Computed properties of Ta2Ir2Zn (P4/mbm)

This crystal was modelled from Hf2Co2Zn (P4/mbm) by replacing Co by Ir, then replacing Hf by Ta.

How was it computed?
VASP relaxed the cell in r2SCAN, with PBE PAW potentials (Zn, Ta_pv, Ir), a 450 eV cutoff, Gaussian smearing of 0.1 eV. A copy was also relaxed with PBEsol (Quantum ESPRESSO) and the machine-learned potential MACE-MPA-0.

Computing times, on virtual CPUs of a shared Intel Xeon server
Method | k-points | One run
r2SCAN (VASP) | 5×5×11 | not given
r2SCAN (GPAW) | 5×5×11 | 12 min on 8 CPUs
PBEsol (Quantum ESPRESSO) | 5×5×11 | not given
TM (VASP) | 5×5×11 | not given
SCAN (VASP) | 5×5×11 | not given
MACE-MPA-0 | n/a | under 1 s on 1 CPU
One run is the wall time to compute the 10-atom cell from scratch, at fixed geometry with those k-points, plus any analysis of its bands, orbitals and charges, which differs between methods.

A machine-learned potential finds that this structure, once disturbed, distorts and gains at least 6 meV per atom. The density of states is a broadened average over interpolated bands, and can be 20% or more from the value at the Fermi level itself.

Where are the atoms?
{"space_group": "P4/mbm (No. 127)", "abc_angstrom": [7.553, 7.553, 2.943], "angles": [90, 90, 90], "sites": [["Ir", "4h", 0.1318, 0.3682, 0.5], ["Zn", "2b", 0, 0, 0.5], ["Ta", "4g", 0.3354, 0.1646, 0]]}

What is known of its stability?
At 0 K, MACE-MPA-0 finds a vibration that is very soft or unstable.

What does the calculation predict?
Property | r2SCAN | PBEsol | MACE-MPA-0
Formation energy (eV/atom) | −0.421 | −0.334 | −0.378
Volume per atom (Å³) | 16.79 | 16.48 | 17.00
Density of states at E_F (states/eV per atom) | 0.48 | 0.50 | n/a

It has no band gap in r2SCAN, and the states at the Fermi level are mainly Ta d and Ir d.